BiNbC2 (R3m)

BiNbC2 was built from BiVC2 (R3m; itself made from SiC by substitution) by replacing V by Nb.

How was it computed?
The geometry is from PBE+D3(BJ) (VASP, 520 eV cutoff) under symmetry constraints. Values from r2SCAN+rVV10 (VASP) and LDA (Quantum ESPRESSO) follow a separate relaxation.

Computing times, on virtual CPUs of a shared server
Method | k-points | One run
PBE+D3(BJ) (VASP) | 10×10×10 | not given
LDA (Quantum ESPRESSO) | 10×10×10 | 2.7 min on 2 CPUs
r2SCAN+rVV10 (VASP) | 10×10×10 | not given
One run is the wall time to compute the 4-atom cell from scratch, at fixed geometry with those k-points, plus any analysis of its bands, orbitals and charges, which differs between methods.

Spin-orbit coupling is left out of the properties listed below, though the crystal holds Bi. The formation energy's elemental references include diamond-cubic C. In PBE+D3(BJ), the conduction edge lies off the points of symmetry and was only roughly located, which at times puts the electron mass 10% or more off. In PBE+D3(BJ), the valence edge lies off the points of symmetry and was only roughly located, which at times puts the hole mass 10% or more off.

Where are the atoms?
The crystal is trigonal (R3m). Its primitive cell in POSCAR format:
BiNbC2
1.0
3.4632 0 0
-1.7316 -2.9992 0
0 1.9994 -7.0627
C Nb Bi
2 1 1
Direct
0.0217 0.0434 0.0651
0.4754 0.9508 0.4262
0.1189 0.2377 0.3566
0.634 0.2681 0.9021

Nb has 4 C at 2.06 Å; Bi has 3 C at 2.31 Å.

What does the calculation predict?
Property | PBE+D3(BJ) | r2SCAN+rVV10 | LDA
Band gap (eV) | 0.33 | 0.56 | 0.40
Formation energy (eV/atom) | 0.769 | 0.714 | 0.845
Volume per atom (Å³) | 18.34 | 19.29 | 18.22
Harmonic-mean electron mass (m_e) | 0.451 | 0.406 | 0.451
Harmonic-mean hole mass (m_e) | 0.61 | n/a | 0.63
Highest TO phonon at Γ (cm⁻¹) | 704 | n/a | n/a

In PBE+D3(BJ) the gap is indirect; the valence edge is mainly C p and Bi p; the conduction edge is mainly Nb d.

What is known of its stability?
At 0 K, PBE+D3(BJ) finds it unstable against strain. In PBE+D3(BJ) it is unstable against its elements.